Computed properties of Zn2HgS2Te (Cm)

Zn2HgS2Te was derived from Cd2HgS2Te (Cm; itself made from CdS by substitution) by replacing Cd by Zn.

How was it computed?
PBEsol: plane-wave DFT (VASP), gave the structure
HSE06: hybrid DFT (VASP), at the PBEsol geometry
PET-MAD-S 1.6: machine-learned potential, relaxed for itself

Computing times, on virtual CPUs of a shared Intel Xeon server
Method | k-points | One run
PBEsol (VASP) | 6×6×5 | not given
TASK (GPAW) | 6×6×5 | 15 min on 4 CPUs
CAM-B3LYP (VASP) | 4×4×3 | not given
HSE06 (VASP) | 4×4×3 | not given
PET-MAD-S 1.6 | n/a | under 1 s on 1 CPU
One run is the wall time to compute the 6-atom cell from scratch, at fixed geometry with those k-points, plus any analysis of its bands, orbitals and charges, which differs between methods.

Spin-orbit coupling is left out of the properties listed below, though the crystal holds Hg and Te. The formation energy's elemental references include the S8 molecule.

Where are the atoms?
data_Zn2HgS2Te
_symmetry_space_group_name_H-M 'Cm'
_symmetry_Int_Tables_number 8
_cell_length_a 13.386
_cell_length_b 4.071
_cell_length_c 5.782
_cell_angle_alpha 90
_cell_angle_beta 114.86
_cell_angle_gamma 90
loop_
_atom_site_label
_atom_site_fract_x
_atom_site_fract_y
_atom_site_fract_z
S1 0.5027 0 0.7201
S2 0.1735 0 0.4403
Zn1 0.333 0 0.3723
Zn2 0.6566 0 0.6332
Te1 0.8231 0 0.0856
Hg1 0.011 0 0.9985

What is known of its stability?
At 0 K, PBEsol finds no imaginary vibration at the zone centre.

What does the calculation predict?
Property | PBEsol | HSE06 | PET-MAD-S 1.6
Band gap (eV) | 0.41 | 1.45 | n/a
Formation energy (eV/atom) | −0.466 | n/a | −0.617
Volume per atom (Å³) | 23.82 | n/a | 24.35
Bulk modulus (GPa) | 62 | n/a | 57

In PBEsol the gap is direct; the valence edge is mainly Te p and S p; the conduction edge is mainly S s, Zn s and Hg s. CAM-B3LYP typically makes a semiconductor's gap 2.5 eV too wide. The hybrid CAM-B3LYP in the program VASP disagrees on the band gap, giving 4.03 eV.